Relaxed structures: ZrTe

In ZrTe, a fraction x of the Te atoms was replaced by Se. Every composition used one cell of 8 atoms with 4 of these sites, and the atoms and the lattice relaxed.

ZrTe (Pnma), relaxed in PBEsol (our DFT code):
{"group": "Pnma", "cell": {"a": 7.332, "b": 3.734, "c": 6.936}, "sites": [["Te", "4c", 0.2076, 0.25, 0.5716], ["Zr", "4c", 0.0086, 0.25, 0.1895]]}

ZrTe (Pnma), relaxed in optB86b-vdW (VASP):
{"group": "Pnma", "cell": {"a": 7.422, "b": 3.764, "c": 6.97}, "sites": [["Te", "4c", 0.2075, 0.25, 0.5723], ["Zr", "4c", 0.0086, 0.25, 0.1884]]}

ZrTe (Pnma), relaxed in mBEEF (VASP):
{"group": "Pnma", "cell": {"a": 7.304, "b": 3.792, "c": 6.982}, "sites": [["Te", "4c", 0.2068, 0.25, 0.5742], ["Zr", "4c", 0.0077, 0.25, 0.1868]]}

ZrTe (Pnma), relaxed in HSE06 (our DFT code):
{"group": "Pnma", "cell": {"a": 7.389, "b": 3.753, "c": 6.989}, "sites": [["Te", "4c", 0.2065, 0.25, 0.5725], ["Zr", "4c", 0.0079, 0.25, 0.187]]}

ZrTe (Pnma), relaxed in vdW-DF-cx (SIESTA):
{"group": "Pnma", "cell": {"a": 7.456, "b": 3.76, "c": 6.957}, "sites": [["Te", "4c", 0.2073, 0.25, 0.5724], ["Zr", "4c", 0.0087, 0.25, 0.1882]]}

Zr4Te3Se (Pm), relaxed in mBEEF (VASP):
{"group": "Pm", "cell": {"a": 6.883, "b": 3.735, "c": 7.248, "beta": 90.49}, "sites": [["Se", "1a", 0.4218, 0, 0.2155], ["Te", "1a", 0.0778, 0, 0.7103], ["Te", "1b", 0.5721, 0.5, 0.7906], ["Te", "1b", 0.9241, 0.5, 0.2927], ["Zr", "1a", 0.6825, 0, 0.5015], ["Zr", "1a", 0.8091, 0, 0.0072], ["Zr", "1b", 0.1976, 0.5, 0.0012], ["Zr", "1b", 0.315, 0.5, 0.4811]]}

Zr4Te3Se (Pm), relaxed in r2SCAN (our DFT code):
{"group": "Pm", "cell": {"a": 6.897, "b": 3.755, "c": 7.346, "beta": 90.48}, "sites": [["Se", "1a", 0.4218, 0, 0.2156], ["Te", "1a", 0.0787, 0, 0.7122], ["Te", "1b", 0.5725, 0.5, 0.7899], ["Te", "1b", 0.9231, 0.5, 0.2913], ["Zr", "1a", 0.6827, 0, 0.5009], ["Zr", "1a", 0.8077, 0, 0.0078], ["Zr", "1b", 0.1991, 0.5, 0.0021], ["Zr", "1b", 0.3144, 0.5, 0.4803]]}

Zr4Te3Se (Pm), relaxed in HSE06 (our DFT code):
{"group": "Pm", "cell": {"a": 6.885, "b": 3.697, "c": 7.317, "beta": 90.49}, "sites": [["Se", "1a", 0.4245, 0, 0.2136], ["Te", "1a", 0.0763, 0, 0.7105], ["Te", "1b", 0.5701, 0.5, 0.7911], ["Te", "1b", 0.9258, 0.5, 0.2935], ["Zr", "1a", 0.6827, 0, 0.5011], ["Zr", "1a", 0.808, 0, 0.0082], ["Zr", "1b", 0.1981, 0.5, 0.002], ["Zr", "1b", 0.3146, 0.5, 0.48]]}

Zr2TeSe (Pmc21), relaxed in optB86b-vdW (VASP):
{"group": "Pmc2_1", "cell": {"a": 3.658, "b": 6.809, "c": 7.235}, "sites": [["Se", "2b", 0.5, 0.172, 0.7833], ["Te", "2a", 0, 0.3216, 0.2083], ["Zr", "2a", 0, 0.0546, 0.511], ["Zr", "2b", 0.5, 0.437, 0.4974]]}

Zr2TeSe (Pmc21), relaxed in mBEEF (VASP):
{"group": "Pmc2_1", "cell": {"a": 3.686, "b": 6.84, "c": 7.157}, "sites": [["Se", "2b", 0.5, 0.1655, 0.7807], ["Te", "2a", 0, 0.3246, 0.2089], ["Zr", "2a", 0, 0.0556, 0.5096], ["Zr", "2b", 0.5, 0.4328, 0.5008]]}

Zr2TeSe (Pmc21), relaxed in HSE06 (our DFT code):
{"group": "Pmc2_1", "cell": {"a": 3.645, "b": 6.846, "c": 7.195}, "sites": [["Se", "2b", 0.5, 0.169, 0.7835], ["Te", "2a", 0, 0.322, 0.2068], ["Zr", "2a", 0, 0.0557, 0.51], ["Zr", "2b", 0.5, 0.4336, 0.4997]]}

Zr2TeSe (Pmc21), relaxed in vdW-DF-cx (SIESTA):
{"group": "Pmc2_1", "cell": {"a": 3.652, "b": 6.78, "c": 7.284}, "sites": [["Se", "2b", 0.5, 0.1725, 0.7837], ["Te", "2a", 0, 0.3221, 0.2084], ["Zr", "2a", 0, 0.0545, 0.5109], ["Zr", "2b", 0.5, 0.4374, 0.497]]}

Zr4TeSe3 (Pmm2), relaxed in mBEEF (VASP):
{"group": "Pmm2", "cell": {"a": 3.567, "b": 7.521, "c": 6.16}, "sites": [["Se", "1b", 0, 0.5, 0.0824], ["Se", "1c", 0.5, 0, 0.9169], ["Se", "1d", 0.5, 0.5, 0.585], ["Te", "1a", 0, 0, 0.4159], ["Zr", "2g", 0, 0.2541, 0.761], ["Zr", "2h", 0.5, 0.2596, 0.2388]]}

Zr4TeSe3 (Pmm2), relaxed in r2SCAN (our DFT code):
{"group": "Pmm2", "cell": {"a": 3.598, "b": 7.533, "c": 6.22}, "sites": [["Se", "1b", 0, 0.5, 0.0831], ["Se", "1c", 0.5, 0, 0.9165], ["Se", "1d", 0.5, 0.5, 0.5844], ["Te", "1a", 0, 0, 0.4168], ["Zr", "2g", 0, 0.255, 0.7636], ["Zr", "2h", 0.5, 0.26, 0.236]]}

Zr4TeSe3 (Pmm2), relaxed in HSE06 (our DFT code):
{"group": "Pmm2", "cell": {"a": 3.562, "b": 7.533, "c": 6.145}, "sites": [["Se", "1b", 0, 0.5, 0.0823], ["Se", "1c", 0.5, 0, 0.9168], ["Se", "1d", 0.5, 0.5, 0.585], ["Te", "1a", 0, 0, 0.4162], ["Zr", "2g", 0, 0.2547, 0.7613], ["Zr", "2h", 0.5, 0.2601, 0.2386]]}

ZrSe (Cmcm), relaxed in PBEsol (our DFT code):
{"group": "Cmcm", "cell": {"a": 3.474, "b": 6.018, "c": 7.372}, "sites": [["Se", "4c", 0, 0.3336, 0.75], ["Zr", "4a", 0, 0, 0]]}

ZrSe (Cmcm), relaxed in optB86b-vdW (VASP):
{"group": "Cmcm", "cell": {"a": 3.505, "b": 6.059, "c": 7.447}, "sites": [["Se", "4c", 0, 0.3336, 0.75], ["Zr", "4a", 0, 0, 0]]}

ZrSe (Cmcm), relaxed in mBEEF (VASP):
{"group": "Cmcm", "cell": {"a": 3.511, "b": 6.061, "c": 7.404}, "sites": [["Se", "4c", 0, 0.3337, 0.75], ["Zr", "4a", 0, 0, 0]]}

ZrSe (Cmcm), relaxed in HSE06 (our DFT code):
{"group": "Cmcm", "cell": {"a": 3.492, "b": 6.056, "c": 7.405}, "sites": [["Se", "4c", 0, 0.3331, 0.25], ["Zr", "4a", 0, 0, 0]]}

ZrSe (started in Cmcm), relaxed in vdW-DF-cx (SIESTA):
{"group": "P6_3/mmc", "cell": {"a": 3.499, "c": 7.472}, "sites": [["Se", "2c", "1/3", "2/3", 0.25], ["Zr", "2a", 0, 0, 0]]}
